Relaxed structures: SiC

Biaxial strain was applied to SiC in the (0001) plane. Positive strain is tensile. The atoms and the rest of the lattice relaxed, so that the only stress is the imposed one.

SiC (P3m1), -0.5% biaxial strain in the (0001) plane, relaxed in HSE06:
{"group": "P3m1", "cell": {"a": 3.058, "c": 67.927}, "sites": [["C", "1a", 0, 0, 0.0277], ["C", "1a", 0, 0, 0.1018], ["C", "1a", 0, 0, 0.2501], ["C", "1a", 0, 0, 0.3612], ["C", "1a", 0, 0, 0.4723], ["C", "1a", 0, 0, 0.5834], ["C", "1a", 0, 0, 0.6945], ["C", "1a", 0, 0, 0.8056], ["C", "1a", 0, 0, 0.9536], ["C", "1b", "1/3", "2/3", 0.0649], ["C", "1b", "1/3", "2/3", 0.176], ["C", "1b", "1/3", "2/3", 0.324], ["C", "1b", "1/3", "2/3", 0.3981], ["C", "1b", "1/3", "2/3", 0.5462], ["C", "1b", "1/3", "2/3", 0.6203], ["C", "1b", "1/3", "2/3", 0.7684], ["C", "1b", "1/3", "2/3", 0.8425], ["C", "1b", "1/3", "2/3", 0.9166], ["C", "1c", "2/3", "1/3", 0.1388], ["C", "1c", "2/3", "1/3", 0.2129], ["C", "1c", "2/3", "1/3", 0.287], ["C", "1c", "2/3", "1/3", 0.4351], ["C", "1c", "2/3", "1/3", 0.5092], ["C", "1c", "2/3", "1/3", 0.6573], ["C", "1c", "2/3", "1/3", 0.7314], ["C", "1c", "2/3", "1/3", 0.8797], ["C", "1c", "2/3", "1/3", 0.9908], ["Si", "1a", 0, 0, 0], ["Si", "1a", 0, 0, 0.0741], ["Si", "1a", 0, 0, 0.2223], ["Si", "1a", 0, 0, 0.3334], ["Si", "1a", 0, 0, 0.4445], ["Si", "1a", 0, 0, 0.5556], ["Si", "1a", 0, 0, 0.6667], ["Si", "1a", 0, 0, 0.7778], ["Si", "1a", 0, 0, 0.9259], ["Si", "1b", "1/3", "2/3", 0.0371], ["Si", "1b", "1/3", "2/3", 0.1482], ["Si", "1b", "1/3", "2/3", 0.2963], ["Si", "1b", "1/3", "2/3", 0.3704], ["Si", "1b", "1/3", "2/3", 0.5185], ["Si", "1b", "1/3", "2/3", 0.5926], ["Si", "1b", "1/3", "2/3", 0.7407], ["Si", "1b", "1/3", "2/3", 0.8148], ["Si", "1b", "1/3", "2/3", 0.8889], ["Si", "1c", "2/3", "1/3", 0.1111], ["Si", "1c", "2/3", "1/3", 0.1852], ["Si", "1c", "2/3", "1/3", 0.2593], ["Si", "1c", "2/3", "1/3", 0.4074], ["Si", "1c", "2/3", "1/3", 0.4815], ["Si", "1c", "2/3", "1/3", 0.6296], ["Si", "1c", "2/3", "1/3", 0.7037], ["Si", "1c", "2/3", "1/3", 0.8519], ["Si", "1c", "2/3", "1/3", 0.963]]}

SiC (P3m1), -0.5% biaxial strain in the (0001) plane, relaxed in r2SCAN:
{"group": "P3m1", "cell": {"a": 3.063, "c": 68.049}, "sites": [["C", "1a", 0, 0, 0.0277], ["C", "1a", 0, 0, 0.1018], ["C", "1a", 0, 0, 0.2501], ["C", "1a", 0, 0, 0.3612], ["C", "1a", 0, 0, 0.4723], ["C", "1a", 0, 0, 0.5834], ["C", "1a", 0, 0, 0.6945], ["C", "1a", 0, 0, 0.8056], ["C", "1a", 0, 0, 0.9536], ["C", "1b", "1/3", "2/3", 0.0649], ["C", "1b", "1/3", "2/3", 0.176], ["C", "1b", "1/3", "2/3", 0.324], ["C", "1b", "1/3", "2/3", 0.3981], ["C", "1b", "1/3", "2/3", 0.5462], ["C", "1b", "1/3", "2/3", 0.6203], ["C", "1b", "1/3", "2/3", 0.7684], ["C", "1b", "1/3", "2/3", 0.8425], ["C", "1b", "1/3", "2/3", 0.9166], ["C", "1c", "2/3", "1/3", 0.1388], ["C", "1c", "2/3", "1/3", 0.2129], ["C", "1c", "2/3", "1/3", 0.287], ["C", "1c", "2/3", "1/3", 0.4351], ["C", "1c", "2/3", "1/3", 0.5092], ["C", "1c", "2/3", "1/3", 0.6573], ["C", "1c", "2/3", "1/3", 0.7314], ["C", "1c", "2/3", "1/3", 0.8797], ["C", "1c", "2/3", "1/3", 0.9908], ["Si", "1a", 0, 0, 0], ["Si", "1a", 0, 0, 0.0741], ["Si", "1a", 0, 0, 0.2223], ["Si", "1a", 0, 0, 0.3334], ["Si", "1a", 0, 0, 0.4445], ["Si", "1a", 0, 0, 0.5556], ["Si", "1a", 0, 0, 0.6667], ["Si", "1a", 0, 0, 0.7778], ["Si", "1a", 0, 0, 0.9259], ["Si", "1b", "1/3", "2/3", 0.0371], ["Si", "1b", "1/3", "2/3", 0.1482], ["Si", "1b", "1/3", "2/3", 0.2963], ["Si", "1b", "1/3", "2/3", 0.3704], ["Si", "1b", "1/3", "2/3", 0.5185], ["Si", "1b", "1/3", "2/3", 0.5926], ["Si", "1b", "1/3", "2/3", 0.7407], ["Si", "1b", "1/3", "2/3", 0.8148], ["Si", "1b", "1/3", "2/3", 0.8889], ["Si", "1c", "2/3", "1/3", 0.1111], ["Si", "1c", "2/3", "1/3", 0.1852], ["Si", "1c", "2/3", "1/3", 0.2593], ["Si", "1c", "2/3", "1/3", 0.4074], ["Si", "1c", "2/3", "1/3", 0.4815], ["Si", "1c", "2/3", "1/3", 0.6296], ["Si", "1c", "2/3", "1/3", 0.7037], ["Si", "1c", "2/3", "1/3", 0.8519], ["Si", "1c", "2/3", "1/3", 0.963]]}

SiC (P3m1), -0.5% biaxial strain in the (0001) plane, relaxed in r2SCAN+D3(BJ)-ATM:
{"group": "P3m1", "cell": {"a": 3.056, "c": 67.885}, "sites": [["C", "1a", 0, 0, 0.0277], ["C", "1a", 0, 0, 0.1018], ["C", "1a", 0, 0, 0.2501], ["C", "1a", 0, 0, 0.3612], ["C", "1a", 0, 0, 0.4723], ["C", "1a", 0, 0, 0.5834], ["C", "1a", 0, 0, 0.6945], ["C", "1a", 0, 0, 0.8056], ["C", "1a", 0, 0, 0.9536], ["C", "1b", "1/3", "2/3", 0.0649], ["C", "1b", "1/3", "2/3", 0.176], ["C", "1b", "1/3", "2/3", 0.324], ["C", "1b", "1/3", "2/3", 0.3981], ["C", "1b", "1/3", "2/3", 0.5462], ["C", "1b", "1/3", "2/3", 0.6203], ["C", "1b", "1/3", "2/3", 0.7684], ["C", "1b", "1/3", "2/3", 0.8425], ["C", "1b", "1/3", "2/3", 0.9166], ["C", "1c", "2/3", "1/3", 0.1388], ["C", "1c", "2/3", "1/3", 0.2129], ["C", "1c", "2/3", "1/3", 0.287], ["C", "1c", "2/3", "1/3", 0.4351], ["C", "1c", "2/3", "1/3", 0.5092], ["C", "1c", "2/3", "1/3", 0.6573], ["C", "1c", "2/3", "1/3", 0.7314], ["C", "1c", "2/3", "1/3", 0.8797], ["C", "1c", "2/3", "1/3", 0.9908], ["Si", "1a", 0, 0, 0], ["Si", "1a", 0, 0, 0.0741], ["Si", "1a", 0, 0, 0.2223], ["Si", "1a", 0, 0, 0.3334], ["Si", "1a", 0, 0, 0.4445], ["Si", "1a", 0, 0, 0.5556], ["Si", "1a", 0, 0, 0.6667], ["Si", "1a", 0, 0, 0.7778], ["Si", "1a", 0, 0, 0.9259], ["Si", "1b", "1/3", "2/3", 0.0371], ["Si", "1b", "1/3", "2/3", 0.1482], ["Si", "1b", "1/3", "2/3", 0.2963], ["Si", "1b", "1/3", "2/3", 0.3704], ["Si", "1b", "1/3", "2/3", 0.5185], ["Si", "1b", "1/3", "2/3", 0.5926], ["Si", "1b", "1/3", "2/3", 0.7407], ["Si", "1b", "1/3", "2/3", 0.8148], ["Si", "1b", "1/3", "2/3", 0.8889], ["Si", "1c", "2/3", "1/3", 0.1111], ["Si", "1c", "2/3", "1/3", 0.1852], ["Si", "1c", "2/3", "1/3", 0.2593], ["Si", "1c", "2/3", "1/3", 0.4074], ["Si", "1c", "2/3", "1/3", 0.4815], ["Si", "1c", "2/3", "1/3", 0.6296], ["Si", "1c", "2/3", "1/3", 0.7037], ["Si", "1c", "2/3", "1/3", 0.8519], ["Si", "1c", "2/3", "1/3", 0.963]]}

SiC (P3m1), +0.5% biaxial strain in the (0001) plane, relaxed in HSE06:
{"group": "P3m1", "cell": {"a": 3.089, "c": 67.79}, "sites": [["C", "1a", 0, 0, 0.0278], ["C", "1a", 0, 0, 0.1019], ["C", "1a", 0, 0, 0.2501], ["C", "1a", 0, 0, 0.3612], ["C", "1a", 0, 0, 0.4723], ["C", "1a", 0, 0, 0.5834], ["C", "1a", 0, 0, 0.6945], ["C", "1a", 0, 0, 0.8056], ["C", "1a", 0, 0, 0.9537], ["C", "1b", "1/3", "2/3", 0.0649], ["C", "1b", "1/3", "2/3", 0.176], ["C", "1b", "1/3", "2/3", 0.3241], ["C", "1b", "1/3", "2/3", 0.3982], ["C", "1b", "1/3", "2/3", 0.5463], ["C", "1b", "1/3", "2/3", 0.6204], ["C", "1b", "1/3", "2/3", 0.7685], ["C", "1b", "1/3", "2/3", 0.8426], ["C", "1b", "1/3", "2/3", 0.9167], ["C", "1c", "2/3", "1/3", 0.1389], ["C", "1c", "2/3", "1/3", 0.213], ["C", "1c", "2/3", "1/3", 0.2871], ["C", "1c", "2/3", "1/3", 0.4352], ["C", "1c", "2/3", "1/3", 0.5093], ["C", "1c", "2/3", "1/3", 0.6574], ["C", "1c", "2/3", "1/3", 0.7315], ["C", "1c", "2/3", "1/3", 0.8797], ["C", "1c", "2/3", "1/3", 0.9908], ["Si", "1a", 0, 0, 0.0741], ["Si", "1a", 0, 0, 0.2222], ["Si", "1a", 0, 0, 0.3333], ["Si", "1a", 0, 0, 0.4444], ["Si", "1a", 0, 0, 0.5555], ["Si", "1a", 0, 0, 0.6666], ["Si", "1a", 0, 0, 0.7777], ["Si", "1a", 0, 0, 0.9259], ["Si", "1a", 0, 0, 0], ["Si", "1b", "1/3", "2/3", 0.037], ["Si", "1b", "1/3", "2/3", 0.1481], ["Si", "1b", "1/3", "2/3", 0.2963], ["Si", "1b", "1/3", "2/3", 0.3704], ["Si", "1b", "1/3", "2/3", 0.5185], ["Si", "1b", "1/3", "2/3", 0.5926], ["Si", "1b", "1/3", "2/3", 0.7407], ["Si", "1b", "1/3", "2/3", 0.8148], ["Si", "1b", "1/3", "2/3", 0.8889], ["Si", "1c", "2/3", "1/3", 0.1111], ["Si", "1c", "2/3", "1/3", 0.1852], ["Si", "1c", "2/3", "1/3", 0.2593], ["Si", "1c", "2/3", "1/3", 0.4074], ["Si", "1c", "2/3", "1/3", 0.4815], ["Si", "1c", "2/3", "1/3", 0.6296], ["Si", "1c", "2/3", "1/3", 0.7037], ["Si", "1c", "2/3", "1/3", 0.8518], ["Si", "1c", "2/3", "1/3", 0.9629]]}

SiC (P3m1), +0.5% biaxial strain in the (0001) plane, relaxed in r2SCAN:
{"group": "P3m1", "cell": {"a": 3.094, "c": 67.929}, "sites": [["C", "1a", 0, 0, 0.0278], ["C", "1a", 0, 0, 0.1019], ["C", "1a", 0, 0, 0.2501], ["C", "1a", 0, 0, 0.3612], ["C", "1a", 0, 0, 0.4723], ["C", "1a", 0, 0, 0.5834], ["C", "1a", 0, 0, 0.6945], ["C", "1a", 0, 0, 0.8056], ["C", "1a", 0, 0, 0.9537], ["C", "1b", "1/3", "2/3", 0.0649], ["C", "1b", "1/3", "2/3", 0.176], ["C", "1b", "1/3", "2/3", 0.3241], ["C", "1b", "1/3", "2/3", 0.3982], ["C", "1b", "1/3", "2/3", 0.5463], ["C", "1b", "1/3", "2/3", 0.6204], ["C", "1b", "1/3", "2/3", 0.7685], ["C", "1b", "1/3", "2/3", 0.8426], ["C", "1b", "1/3", "2/3", 0.9167], ["C", "1c", "2/3", "1/3", 0.1389], ["C", "1c", "2/3", "1/3", 0.213], ["C", "1c", "2/3", "1/3", 0.2871], ["C", "1c", "2/3", "1/3", 0.4352], ["C", "1c", "2/3", "1/3", 0.5093], ["C", "1c", "2/3", "1/3", 0.6574], ["C", "1c", "2/3", "1/3", 0.7315], ["C", "1c", "2/3", "1/3", 0.8797], ["C", "1c", "2/3", "1/3", 0.9908], ["Si", "1a", 0, 0, 0.0741], ["Si", "1a", 0, 0, 0.2222], ["Si", "1a", 0, 0, 0.3333], ["Si", "1a", 0, 0, 0.4444], ["Si", "1a", 0, 0, 0.5555], ["Si", "1a", 0, 0, 0.6666], ["Si", "1a", 0, 0, 0.7777], ["Si", "1a", 0, 0, 0.9259], ["Si", "1a", 0, 0, 0], ["Si", "1b", "1/3", "2/3", 0.037], ["Si", "1b", "1/3", "2/3", 0.1481], ["Si", "1b", "1/3", "2/3", 0.2963], ["Si", "1b", "1/3", "2/3", 0.3704], ["Si", "1b", "1/3", "2/3", 0.5185], ["Si", "1b", "1/3", "2/3", 0.5926], ["Si", "1b", "1/3", "2/3", 0.7407], ["Si", "1b", "1/3", "2/3", 0.8148], ["Si", "1b", "1/3", "2/3", 0.8889], ["Si", "1c", "2/3", "1/3", 0.1111], ["Si", "1c", "2/3", "1/3", 0.1852], ["Si", "1c", "2/3", "1/3", 0.2593], ["Si", "1c", "2/3", "1/3", 0.4074], ["Si", "1c", "2/3", "1/3", 0.4815], ["Si", "1c", "2/3", "1/3", 0.6296], ["Si", "1c", "2/3", "1/3", 0.7037], ["Si", "1c", "2/3", "1/3", 0.8518], ["Si", "1c", "2/3", "1/3", 0.9629]]}

SiC (P3m1), +0.5% biaxial strain in the (0001) plane, relaxed in r2SCAN+D3(BJ)-ATM:
{"group": "P3m1", "cell": {"a": 3.086, "c": 67.763}, "sites": [["C", "1a", 0, 0, 0.0278], ["C", "1a", 0, 0, 0.1019], ["C", "1a", 0, 0, 0.2501], ["C", "1a", 0, 0, 0.3612], ["C", "1a", 0, 0, 0.4723], ["C", "1a", 0, 0, 0.5834], ["C", "1a", 0, 0, 0.6945], ["C", "1a", 0, 0, 0.8056], ["C", "1a", 0, 0, 0.9537], ["C", "1b", "1/3", "2/3", 0.0649], ["C", "1b", "1/3", "2/3", 0.176], ["C", "1b", "1/3", "2/3", 0.3241], ["C", "1b", "1/3", "2/3", 0.3982], ["C", "1b", "1/3", "2/3", 0.5463], ["C", "1b", "1/3", "2/3", 0.6204], ["C", "1b", "1/3", "2/3", 0.7685], ["C", "1b", "1/3", "2/3", 0.8426], ["C", "1b", "1/3", "2/3", 0.9167], ["C", "1c", "2/3", "1/3", 0.1389], ["C", "1c", "2/3", "1/3", 0.213], ["C", "1c", "2/3", "1/3", 0.2871], ["C", "1c", "2/3", "1/3", 0.4352], ["C", "1c", "2/3", "1/3", 0.5093], ["C", "1c", "2/3", "1/3", 0.6574], ["C", "1c", "2/3", "1/3", 0.7315], ["C", "1c", "2/3", "1/3", 0.8797], ["C", "1c", "2/3", "1/3", 0.9908], ["Si", "1a", 0, 0, 0.0741], ["Si", "1a", 0, 0, 0.2222], ["Si", "1a", 0, 0, 0.3333], ["Si", "1a", 0, 0, 0.4444], ["Si", "1a", 0, 0, 0.5555], ["Si", "1a", 0, 0, 0.6666], ["Si", "1a", 0, 0, 0.7777], ["Si", "1a", 0, 0, 0.9259], ["Si", "1a", 0, 0, 0], ["Si", "1b", "1/3", "2/3", 0.037], ["Si", "1b", "1/3", "2/3", 0.1481], ["Si", "1b", "1/3", "2/3", 0.2963], ["Si", "1b", "1/3", "2/3", 0.3704], ["Si", "1b", "1/3", "2/3", 0.5185], ["Si", "1b", "1/3", "2/3", 0.5926], ["Si", "1b", "1/3", "2/3", 0.7407], ["Si", "1b", "1/3", "2/3", 0.8148], ["Si", "1b", "1/3", "2/3", 0.8889], ["Si", "1c", "2/3", "1/3", 0.1111], ["Si", "1c", "2/3", "1/3", 0.1852], ["Si", "1c", "2/3", "1/3", 0.2593], ["Si", "1c", "2/3", "1/3", 0.4074], ["Si", "1c", "2/3", "1/3", 0.4815], ["Si", "1c", "2/3", "1/3", 0.6296], ["Si", "1c", "2/3", "1/3", 0.7037], ["Si", "1c", "2/3", "1/3", 0.8518], ["Si", "1c", "2/3", "1/3", 0.9629]]}

SiC (P3m1), +1% biaxial strain in the (0001) plane, relaxed in HSE06:
{"group": "P3m1", "cell": {"a": 3.104, "c": 67.723}, "sites": [["C", "1a", 0, 0, 0.0278], ["C", "1a", 0, 0, 0.1019], ["C", "1a", 0, 0, 0.2501], ["C", "1a", 0, 0, 0.3612], ["C", "1a", 0, 0, 0.4723], ["C", "1a", 0, 0, 0.5834], ["C", "1a", 0, 0, 0.6945], ["C", "1a", 0, 0, 0.8056], ["C", "1a", 0, 0, 0.9537], ["C", "1b", "1/3", "2/3", 0.0649], ["C", "1b", "1/3", "2/3", 0.176], ["C", "1b", "1/3", "2/3", 0.3241], ["C", "1b", "1/3", "2/3", 0.3982], ["C", "1b", "1/3", "2/3", 0.5463], ["C", "1b", "1/3", "2/3", 0.6204], ["C", "1b", "1/3", "2/3", 0.7685], ["C", "1b", "1/3", "2/3", 0.8426], ["C", "1b", "1/3", "2/3", 0.9167], ["C", "1c", "2/3", "1/3", 0.1389], ["C", "1c", "2/3", "1/3", 0.213], ["C", "1c", "2/3", "1/3", 0.2871], ["C", "1c", "2/3", "1/3", 0.4352], ["C", "1c", "2/3", "1/3", 0.5093], ["C", "1c", "2/3", "1/3", 0.6574], ["C", "1c", "2/3", "1/3", 0.7315], ["C", "1c", "2/3", "1/3", 0.8797], ["C", "1c", "2/3", "1/3", 0.9908], ["Si", "1a", 0, 0, 0.074], ["Si", "1a", 0, 0, 0.2222], ["Si", "1a", 0, 0, 0.3333], ["Si", "1a", 0, 0, 0.4444], ["Si", "1a", 0, 0, 0.5555], ["Si", "1a", 0, 0, 0.6666], ["Si", "1a", 0, 0, 0.7777], ["Si", "1a", 0, 0, 0.9258], ["Si", "1a", 0, 0, 0.9999], ["Si", "1b", "1/3", "2/3", 0.037], ["Si", "1b", "1/3", "2/3", 0.1481], ["Si", "1b", "1/3", "2/3", 0.2962], ["Si", "1b", "1/3", "2/3", 0.3703], ["Si", "1b", "1/3", "2/3", 0.5184], ["Si", "1b", "1/3", "2/3", 0.5925], ["Si", "1b", "1/3", "2/3", 0.7406], ["Si", "1b", "1/3", "2/3", 0.8147], ["Si", "1b", "1/3", "2/3", 0.8888], ["Si", "1c", "2/3", "1/3", 0.111], ["Si", "1c", "2/3", "1/3", 0.1851], ["Si", "1c", "2/3", "1/3", 0.2592], ["Si", "1c", "2/3", "1/3", 0.4073], ["Si", "1c", "2/3", "1/3", 0.4814], ["Si", "1c", "2/3", "1/3", 0.6295], ["Si", "1c", "2/3", "1/3", 0.7036], ["Si", "1c", "2/3", "1/3", 0.8518], ["Si", "1c", "2/3", "1/3", 0.9629]]}

SiC (P3m1), +1% biaxial strain in the (0001) plane, relaxed in r2SCAN+D3(BJ)-ATM:
{"group": "P3m1", "cell": {"a": 3.102, "c": 67.704}, "sites": [["C", "1a", 0, 0, 0.0278], ["C", "1a", 0, 0, 0.1019], ["C", "1a", 0, 0, 0.2501], ["C", "1a", 0, 0, 0.3612], ["C", "1a", 0, 0, 0.4723], ["C", "1a", 0, 0, 0.5834], ["C", "1a", 0, 0, 0.6945], ["C", "1a", 0, 0, 0.8056], ["C", "1a", 0, 0, 0.9537], ["C", "1b", "1/3", "2/3", 0.0649], ["C", "1b", "1/3", "2/3", 0.176], ["C", "1b", "1/3", "2/3", 0.3241], ["C", "1b", "1/3", "2/3", 0.3982], ["C", "1b", "1/3", "2/3", 0.5463], ["C", "1b", "1/3", "2/3", 0.6204], ["C", "1b", "1/3", "2/3", 0.7685], ["C", "1b", "1/3", "2/3", 0.8426], ["C", "1b", "1/3", "2/3", 0.9167], ["C", "1c", "2/3", "1/3", 0.1389], ["C", "1c", "2/3", "1/3", 0.213], ["C", "1c", "2/3", "1/3", 0.2871], ["C", "1c", "2/3", "1/3", 0.4352], ["C", "1c", "2/3", "1/3", 0.5093], ["C", "1c", "2/3", "1/3", 0.6574], ["C", "1c", "2/3", "1/3", 0.7315], ["C", "1c", "2/3", "1/3", 0.8797], ["C", "1c", "2/3", "1/3", 0.9908], ["Si", "1a", 0, 0, 0.0741], ["Si", "1a", 0, 0, 0.2222], ["Si", "1a", 0, 0, 0.3333], ["Si", "1a", 0, 0, 0.4444], ["Si", "1a", 0, 0, 0.5555], ["Si", "1a", 0, 0, 0.6666], ["Si", "1a", 0, 0, 0.7777], ["Si", "1a", 0, 0, 0.9258], ["Si", "1a", 0, 0, 0.9999], ["Si", "1b", "1/3", "2/3", 0.037], ["Si", "1b", "1/3", "2/3", 0.1481], ["Si", "1b", "1/3", "2/3", 0.2962], ["Si", "1b", "1/3", "2/3", 0.3704], ["Si", "1b", "1/3", "2/3", 0.5184], ["Si", "1b", "1/3", "2/3", 0.5925], ["Si", "1b", "1/3", "2/3", 0.7406], ["Si", "1b", "1/3", "2/3", 0.8147], ["Si", "1b", "1/3", "2/3", 0.8889], ["Si", "1c", "2/3", "1/3", 0.111], ["Si", "1c", "2/3", "1/3", 0.1851], ["Si", "1c", "2/3", "1/3", 0.2593], ["Si", "1c", "2/3", "1/3", 0.4073], ["Si", "1c", "2/3", "1/3", 0.4814], ["Si", "1c", "2/3", "1/3", 0.6295], ["Si", "1c", "2/3", "1/3", 0.7036], ["Si", "1c", "2/3", "1/3", 0.8518], ["Si", "1c", "2/3", "1/3", 0.9629]]}

SiC (P3m1), +1% biaxial strain in the (0001) plane, other dimensions held, relaxed in HSE06:
{"group": "P3m1", "cell": {"a": 3.104, "c": 67.858}, "sites": [["C", "1a", 0, 0, 0.0278], ["C", "1a", 0, 0, 0.1019], ["C", "1a", 0, 0, 0.2501], ["C", "1a", 0, 0, 0.3612], ["C", "1a", 0, 0, 0.4723], ["C", "1a", 0, 0, 0.5834], ["C", "1a", 0, 0, 0.6945], ["C", "1a", 0, 0, 0.8056], ["C", "1a", 0, 0, 0.9537], ["C", "1b", "1/3", "2/3", 0.0649], ["C", "1b", "1/3", "2/3", 0.176], ["C", "1b", "1/3", "2/3", 0.3241], ["C", "1b", "1/3", "2/3", 0.3982], ["C", "1b", "1/3", "2/3", 0.5463], ["C", "1b", "1/3", "2/3", 0.6204], ["C", "1b", "1/3", "2/3", 0.7685], ["C", "1b", "1/3", "2/3", 0.8426], ["C", "1b", "1/3", "2/3", 0.9167], ["C", "1c", "2/3", "1/3", 0.1389], ["C", "1c", "2/3", "1/3", 0.213], ["C", "1c", "2/3", "1/3", 0.2871], ["C", "1c", "2/3", "1/3", 0.4352], ["C", "1c", "2/3", "1/3", 0.5093], ["C", "1c", "2/3", "1/3", 0.6574], ["C", "1c", "2/3", "1/3", 0.7315], ["C", "1c", "2/3", "1/3", 0.8797], ["C", "1c", "2/3", "1/3", 0.9908], ["Si", "1a", 0, 0, 0.074], ["Si", "1a", 0, 0, 0.2222], ["Si", "1a", 0, 0, 0.3333], ["Si", "1a", 0, 0, 0.4444], ["Si", "1a", 0, 0, 0.5555], ["Si", "1a", 0, 0, 0.6666], ["Si", "1a", 0, 0, 0.7777], ["Si", "1a", 0, 0, 0.9258], ["Si", "1a", 0, 0, 0.9999], ["Si", "1b", "1/3", "2/3", 0.037], ["Si", "1b", "1/3", "2/3", 0.1481], ["Si", "1b", "1/3", "2/3", 0.2962], ["Si", "1b", "1/3", "2/3", 0.3703], ["Si", "1b", "1/3", "2/3", 0.5184], ["Si", "1b", "1/3", "2/3", 0.5925], ["Si", "1b", "1/3", "2/3", 0.7406], ["Si", "1b", "1/3", "2/3", 0.8147], ["Si", "1b", "1/3", "2/3", 0.8888], ["Si", "1c", "2/3", "1/3", 0.111], ["Si", "1c", "2/3", "1/3", 0.1851], ["Si", "1c", "2/3", "1/3", 0.2592], ["Si", "1c", "2/3", "1/3", 0.4073], ["Si", "1c", "2/3", "1/3", 0.4814], ["Si", "1c", "2/3", "1/3", 0.6295], ["Si", "1c", "2/3", "1/3", 0.7036], ["Si", "1c", "2/3", "1/3", 0.8518], ["Si", "1c", "2/3", "1/3", 0.9629]]}

SiC (P3m1), +1% biaxial strain in the (0001) plane, other dimensions held, relaxed in r2SCAN:
{"group": "P3m1", "cell": {"a": 3.109, "c": 67.988}, "sites": [["C", "1a", 0, 0, 0.0278], ["C", "1a", 0, 0, 0.1019], ["C", "1a", 0, 0, 0.2501], ["C", "1a", 0, 0, 0.3612], ["C", "1a", 0, 0, 0.4723], ["C", "1a", 0, 0, 0.5834], ["C", "1a", 0, 0, 0.6945], ["C", "1a", 0, 0, 0.8056], ["C", "1a", 0, 0, 0.9537], ["C", "1b", "1/3", "2/3", 0.0649], ["C", "1b", "1/3", "2/3", 0.176], ["C", "1b", "1/3", "2/3", 0.3241], ["C", "1b", "1/3", "2/3", 0.3982], ["C", "1b", "1/3", "2/3", 0.5463], ["C", "1b", "1/3", "2/3", 0.6204], ["C", "1b", "1/3", "2/3", 0.7685], ["C", "1b", "1/3", "2/3", 0.8426], ["C", "1b", "1/3", "2/3", 0.9167], ["C", "1c", "2/3", "1/3", 0.1389], ["C", "1c", "2/3", "1/3", 0.213], ["C", "1c", "2/3", "1/3", 0.2871], ["C", "1c", "2/3", "1/3", 0.4352], ["C", "1c", "2/3", "1/3", 0.5093], ["C", "1c", "2/3", "1/3", 0.6574], ["C", "1c", "2/3", "1/3", 0.7315], ["C", "1c", "2/3", "1/3", 0.8797], ["C", "1c", "2/3", "1/3", 0.9908], ["Si", "1a", 0, 0, 0.0741], ["Si", "1a", 0, 0, 0.2222], ["Si", "1a", 0, 0, 0.3333], ["Si", "1a", 0, 0, 0.4444], ["Si", "1a", 0, 0, 0.5555], ["Si", "1a", 0, 0, 0.6666], ["Si", "1a", 0, 0, 0.7777], ["Si", "1a", 0, 0, 0.9258], ["Si", "1a", 0, 0, 0], ["Si", "1b", "1/3", "2/3", 0.037], ["Si", "1b", "1/3", "2/3", 0.1481], ["Si", "1b", "1/3", "2/3", 0.2963], ["Si", "1b", "1/3", "2/3", 0.3704], ["Si", "1b", "1/3", "2/3", 0.5184], ["Si", "1b", "1/3", "2/3", 0.5926], ["Si", "1b", "1/3", "2/3", 0.7406], ["Si", "1b", "1/3", "2/3", 0.8147], ["Si", "1b", "1/3", "2/3", 0.8889], ["Si", "1c", "2/3", "1/3", 0.111], ["Si", "1c", "2/3", "1/3", 0.1852], ["Si", "1c", "2/3", "1/3", 0.2593], ["Si", "1c", "2/3", "1/3", 0.4073], ["Si", "1c", "2/3", "1/3", 0.4815], ["Si", "1c", "2/3", "1/3", 0.6295], ["Si", "1c", "2/3", "1/3", 0.7037], ["Si", "1c", "2/3", "1/3", 0.8518], ["Si", "1c", "2/3", "1/3", 0.9629]]}

SiC (P3m1), +1% biaxial strain in the (0001) plane, other dimensions held, relaxed in r2SCAN+D3(BJ)-ATM:
{"group": "P3m1", "cell": {"a": 3.102, "c": 67.823}, "sites": [["C", "1a", 0, 0, 0.0278], ["C", "1a", 0, 0, 0.1019], ["C", "1a", 0, 0, 0.2501], ["C", "1a", 0, 0, 0.3612], ["C", "1a", 0, 0, 0.4723], ["C", "1a", 0, 0, 0.5834], ["C", "1a", 0, 0, 0.6945], ["C", "1a", 0, 0, 0.8056], ["C", "1a", 0, 0, 0.9537], ["C", "1b", "1/3", "2/3", 0.0649], ["C", "1b", "1/3", "2/3", 0.176], ["C", "1b", "1/3", "2/3", 0.3241], ["C", "1b", "1/3", "2/3", 0.3982], ["C", "1b", "1/3", "2/3", 0.5463], ["C", "1b", "1/3", "2/3", 0.6204], ["C", "1b", "1/3", "2/3", 0.7685], ["C", "1b", "1/3", "2/3", 0.8426], ["C", "1b", "1/3", "2/3", 0.9167], ["C", "1c", "2/3", "1/3", 0.1389], ["C", "1c", "2/3", "1/3", 0.213], ["C", "1c", "2/3", "1/3", 0.2871], ["C", "1c", "2/3", "1/3", 0.4352], ["C", "1c", "2/3", "1/3", 0.5093], ["C", "1c", "2/3", "1/3", 0.6574], ["C", "1c", "2/3", "1/3", 0.7315], ["C", "1c", "2/3", "1/3", 0.8797], ["C", "1c", "2/3", "1/3", 0.9908], ["Si", "1a", 0, 0, 0.0741], ["Si", "1a", 0, 0, 0.2222], ["Si", "1a", 0, 0, 0.3333], ["Si", "1a", 0, 0, 0.4444], ["Si", "1a", 0, 0, 0.5555], ["Si", "1a", 0, 0, 0.6666], ["Si", "1a", 0, 0, 0.7777], ["Si", "1a", 0, 0, 0.9258], ["Si", "1a", 0, 0, 0], ["Si", "1b", "1/3", "2/3", 0.037], ["Si", "1b", "1/3", "2/3", 0.1481], ["Si", "1b", "1/3", "2/3", 0.2962], ["Si", "1b", "1/3", "2/3", 0.3704], ["Si", "1b", "1/3", "2/3", 0.5184], ["Si", "1b", "1/3", "2/3", 0.5926], ["Si", "1b", "1/3", "2/3", 0.7406], ["Si", "1b", "1/3", "2/3", 0.8147], ["Si", "1b", "1/3", "2/3", 0.8889], ["Si", "1c", "2/3", "1/3", 0.111], ["Si", "1c", "2/3", "1/3", 0.1852], ["Si", "1c", "2/3", "1/3", 0.2593], ["Si", "1c", "2/3", "1/3", 0.4073], ["Si", "1c", "2/3", "1/3", 0.4815], ["Si", "1c", "2/3", "1/3", 0.6295], ["Si", "1c", "2/3", "1/3", 0.7037], ["Si", "1c", "2/3", "1/3", 0.8518], ["Si", "1c", "2/3", "1/3", 0.9629]]}
